TaNbCN (C2)

TaNbCN was derived from TaNbCN (Imm2; itself made from TaN by substitution) by rearranging the Nb and Ta atoms into a pattern of space group C2.

How was it computed?
VASP relaxed the cell in PBE, with PBE PAW potentials (C, N, Nb_sv, Ta_pv), a 520 eV cutoff, Gaussian smearing of 0.1 eV. A copy was also relaxed with the machine-learned potential SevenNet-l3i5.

Computing times, on virtual CPUs of a shared server
Method | k-points | One run
PBE (VASP) | 7×7×7 | 3.5 min on 8 CPUs
SevenNet-l3i5 | n/a | 1.8 s on 1 CPU
One run is the wall time to compute the 16-atom cell from scratch, at fixed geometry with those k-points, plus any analysis of its bands, orbitals and charges, which differs between methods.

The density of states is a broadened average over interpolated bands, and can be 20% or more from the value at the Fermi level itself. The formation energy's elemental references include diamond-cubic C. The k-mesh alone can make changes of about 3% in the density of states, so its trend here is hardly resolved.

What does the calculation predict?
Property | PBE | SevenNet-l3i5
Formation energy (eV/atom) | −0.729 | −0.613
Volume per atom (Å³) | 11.24 | 11.38
Bulk modulus (GPa) | n/a | 321
Density of states within 0.4 eV of E_F (states/eV per atom) | 0.51 | n/a

It has no band gap in PBE, and the states at the Fermi level are mainly Nb d and Ta d. Local-orbital LDA in the program SIESTA disagrees on the formation energy, giving −1.081 eV/atom.

What is known of its stability?
At 0 K, SevenNet-l3i5 finds no imaginary vibration at the zone centre.

Where are the atoms?
The crystal is monoclinic, C2 (No. 5), with a = 6.012 Å, b = 10.412 Å, c = 6.486 Å, β = 117.6°. Its sites are C 2a (0, 0.1634, 0), 4c (0.248, 0.9141, 0.000), 2a (0, 0.6648, 0); N 4c (0.246, 0.1641, 0.500), 2b (0, 0.9152, 1/2), 2b (0, 0.4130, 1/2); Nb 4c (0.374, 0.2476, 0.248), 4c (0.124, 0.4975, 0.247); Ta 4c (0.127, 0.2472, 0.754), 4c (0.123, 0.9973, 0.248).